Crystal record: SrHf3O6 (R32)

SrHf3O6 was built from SrTi3O6 (R32; itself made from LaAlO3 by substitution) by replacing Ti by Hf.

How was it computed?
Quantum ESPRESSO relaxed the cell in PBEsol, with GBRV 1.5 ultrasoft PBEsol pseudopotentials, cutoffs of 45 Ry for the orbitals and 360 Ry for the density, and Gaussian smearing of 0.1 eV. A copy was also relaxed with the machine-learned potential MACE-MPA-0 and TPSS (VASP).

Computing times, on virtual CPUs of a shared server
Method | k-points | One run
PBEsol (Quantum ESPRESSO) | 8×8×8 | 2.2 min on 4 CPUs
TPSS (VASP) | 8×8×8 | not given
MACE-MPA-0 | n/a | under 1 s on 1 CPU
One run is the wall time to compute the 10-atom cell from scratch, at fixed geometry with those k-points, plus any analysis of its bands, orbitals and charges, which differs between methods.

A machine-learned potential finds that this structure, once disturbed, distorts and gains at least 84 meV per atom.

What does the calculation predict?
Property | PBEsol | MACE-MPA-0 | TPSS
Band gap (eV) | 0.09 | n/a | 0.15
Formation energy (eV/atom) | −3.070 | −3.134 | n/a
Volume per atom (Å³) | 12.73 | 12.97 | 12.99

What is known of its stability?
At 0 K, MACE-MPA-0 finds it unstable, with imaginary vibration at the zone centre (down to 227i cm⁻¹).

Where are the atoms?
{"space_group": "R32 (No. 155, hexagonal axes)", "abc_angstrom": [5.883, 5.883, 12.744], "angles": [90, 90, 120], "sites": [["O", "9d", 0, 0.3557, 0], ["O", "9e", 0, 0.602, 0.5], ["Hf", "6c", 0, 0, 0.2385], ["Hf", "3a", 0, 0, 0], ["Sr", "3b", 0, 0, 0.5]]}

Sr has 3 O at 2.34 Å.